Crystal record: BaSn2O3 (Cmcm)

The starting structure is a calculated one from the Open Quantum Materials Database.

Method
VASP relaxed the cell in HSE06, with PBE PAW potentials (O, Sn_d, Ba_sv_GW), a 520 eV cutoff, Gaussian smearing of 0.02 eV, 25% exact exchange screened at 0.2 1/Å, and energies, forces and stresses corrected to twice the k-points along each axis by r2SCAN's change. A copy was also relaxed with r2SCAN (VASP) and the machine-learned potential MACE-MPA-0.

Computing times, on virtual CPUs of a shared Intel Xeon server
Method | k-points | One run
HSE06 (VASP) | 3×3×2 | 11 min on 16 CPUs
r2SCAN (VASP) | 5×5×3 | 3.4 min on 4 CPUs
SCAN (VASP) | 5×5×3 | 3.6 min on 4 CPUs
HSEsol (VASP) | 3×3×2 | 5.8 min on 16 CPUs
MACE-MPA-0 | n/a | under 1 s on 1 CPU
One run is the wall time to compute the 12-atom cell from scratch, at fixed geometry with those k-points, plus any analysis of its bands, orbitals and charges, which differs between methods. Semilocal runs correct the energies, forces and stresses of HSE06 (VASP) for a coarse k-mesh, and a single run's time leaves them out.

A machine-learned potential finds that this structure, once disturbed, distorts and gains at least 17 meV per atom. The HSE06 k-mesh is coarse, which can put its gap about 0.05 eV off.

Structure
The crystal is orthorhombic (Cmcm). Its primitive cell in POSCAR format:
BaSn2O3
1.0
3.1448 -4.8782 0
3.1448 4.8782 0
0 0 8.1574
O Sn Ba
6 4 2
Direct
0.2921 0.7079 0.75
0.7079 0.2921 0.25
0.2837 0.2837 0.5
0.7163 0.7163 0.5
0.7163 0.7163 0
0.2837 0.2837 0
0.6627 0.3373 0.0048
0.3373 0.6627 0.9952
0.3373 0.6627 0.5048
0.6627 0.3373 0.4952
0.0011 0.9989 0.75
0.9989 0.0011 0.25

Properties
Method | Band gap (eV) | Formation energy (eV/atom) | Volume per atom (Å³) | Bulk modulus (GPa)
HSE06 | 1.36 | −1.851 | 20.86 | n/a
r2SCAN | 0.97 | −1.994 | 20.82 | n/a
MACE-MPA-0 | n/a | −1.939 | 21.83 | 34

In HSE06 the gap is indirect; the valence edge is mainly Sn s, Sn p and O p. PBEsol in the program VASP disagrees on the band gap, giving 0.58 eV.

Stability
At 0 K, MACE-MPA-0 finds no imaginary vibration in a supercell of 48 atoms.